Computed properties of Hf2Nb2B3 (C2/m)

This crystal was built from Hf2Nb2C3 (C2/m) by replacing C by B.

Method
The geometry is from r2SCAN (VASP, 520 eV cutoff) under symmetry constraints. Single-point runs followed with RPA@r2SCAN (VASP). Values from PBEsol (GPAW) and the machine-learned potential PET-MAD-S 1.6 follow a separate relaxation.

Computing times, on virtual CPUs of a shared Intel Xeon server
Method | k-points | One run
r2SCAN (VASP) | 13×13×8 | not given
PBEsol (GPAW) | 13×13×8 | 2.9 min on 8 CPUs
RPA@r2SCAN (VASP) | n/a | not given
PET-MAD-S 1.6 | n/a | under 1 s on 1 CPU
PBEsol+DMFT (w2dynamics) | 10×6×10 | not given
One run is the wall time to compute the 7-atom cell from scratch, at fixed geometry with those k-points, plus any analysis of its bands, orbitals and charges, which differs between methods. The RPA's time for a cell covers about twenty starts of its program, on the primitive cell and several k-meshes, which count as one run. DMFT's k-points and times are for primitive cells, which can have fewer atoms, and one run covers its bands and all the iterations of its loop.

The RPA's numerical error is about 5 meV per atom in a crystal with a clear gap and 15 in one without, or at times three times that, so it doesn't resolve smaller differences. The density of states is a broadened average over interpolated bands, and can be 20% or more from the value at the Fermi level itself.

Structure
The crystal is monoclinic (C2/m). Its primitive cell in POSCAR format:
Hf2Nb2B3
1.0
5.4575 -1.6992 0.0431
5.4575 1.6992 0.0431
-1.2018 0 5.5398
B Nb Hf
3 2 2
Direct
0 0 0
0.2523 0.2523 0.7369
0.7477 0.7477 0.2631
0.1337 0.1337 0.3607
0.8663 0.8663 0.6393
0.3786 0.3786 0.135
0.6214 0.6214 0.865

Properties
Method | Formation energy (eV/atom) | Volume per atom (Å³) | Bulk modulus (GPa) | Density of states at E_F (states/eV per atom)
r2SCAN | −0.497 | 14.70 | n/a | 0.41
PBEsol | −0.431 | 14.40 | n/a | 0.48
RPA@r2SCAN | −0.439 | n/a | n/a | n/a
PET-MAD-S 1.6 | −0.492 | 14.73 | 159 | n/a

It has no band gap in r2SCAN, and the states at the Fermi level are mainly Nb d and Hf d. Dynamical mean-field theory (PBEsol+DMFT in w2dynamics; U = 3 eV and J = 0.48 eV on Nb d) describes the paramagnet at 600 K. Such results depend on U and J. The paramagnet is a Fermi liquid. It has a mass enhancement of 1.0 and no large unscreened d moment.

Stability
At 0 K, PET-MAD-S 1.6 finds no imaginary vibration in a supercell of 56 atoms.